Computed properties of NbRhNi (I4mm)

This crystal was derived from NbRhAu (I4mm) by replacing Au by Ni.

We optimised the atoms and lattice with plane-wave r2SCAN in our DFT code, keeping the symmetry. For comparison we relaxed it with PBEsol (our DFT code).

Computing times, on virtual CPUs of a shared AMD EPYC server
Method | k-points | One run
r2SCAN (our DFT code) | 12×12×12 | 44 s on 1 CPU
PBEsol (our DFT code) | 12×12×12 | 34 s on 1 CPU
revTPSS (VASP) | 12×12×12 | not given
OFR2 (VASP) | 12×12×12 | not given
HSE06 (our DFT code) | 10×10×10 | 40 s on 4 CPUs
RPA@r2SCAN (VASP) | n/a | not given
One run is the wall time to compute the 3-atom cell from scratch, at fixed geometry with those k-points, plus any analysis of its bands, orbitals and charges, which differs between methods. The RPA's time for a cell covers about twenty starts of its program, on the primitive cell and several k-meshes, which count as one run.

The properties listed below are for a state with no moment on Ni. The plasma energy is the unscreened one, from the bands' slopes on the Fermi surface, which was sampled on a fine grid of its own, and not on the k-mesh. It is not the plasmon's energy, which is shifted by transitions between bands. Among metals that have been measured, Drude fits to optical data mostly come within 10% of such values for simple and noble metals. They are up to about 40% lower for transition metals and their compounds, and lower still for strongly correlated ones. The mean over directions is a root mean square. The product ρλ of resistivity and mean free path follows from the Fermi surface alone, which was sampled on a fine grid of its own, and not on the k-mesh. It assumes one mean free path λ for all electrons, and gives neither ρ nor λ by itself. The smaller it is, the less resistivity a thin film's or wire's surfaces add. As a guide to real films it is rough: among metals that have been measured, fits to resistivity against thickness match it for some, and are larger for most, at times tenfold. The mean over directions is a harmonic one.

The crystal is tetragonal (I4mm). Its primitive cell in JSON:
{"lattice_angstrom": [[0.0, -3.1986, 0.0], [-3.1986, 0.0, 0.0], [1.5993, -1.5993, -4.1423]], "species": ["Nb", "Rh", "Ni"], "fractional": [[0.018, 0.982, 0.9641], [0.3466, 0.6534, 0.3068], [0.6716, 0.3284, 0.6567]]}

At 0 K, PBEsol finds an imaginary vibration in a supercell of 192 atoms, which may only come from too few k-points. The RPA's numerical error is about 5 meV per atom in a crystal with a clear gap and 15 in one without, or at times three times that, so it doesn't resolve smaller differences. Its formation energies count from magnetic elements whose own energies can be 0.1 to 0.2 eV per atom off. In RPA@r2SCAN (VASP), at the r2SCAN geometry, this crystal's formation energy from the elements is −0.338 eV/atom.

Property | r2SCAN | PBEsol
Formation energy (eV/atom) | −0.346 | −0.331
Volume per atom (Å³) | 14.13 | 13.91
Drude plasma energy (mean over directions), in eV | 4.07 | 4.13
Resistivity times mean free path, ρλ (mean over directions), in 10⁻¹⁶ Ω m² | 14.5 | 13.6

It has no band gap in r2SCAN, and the states at the Fermi level are mainly Rh d and Nb d. It has none in HSE06 either.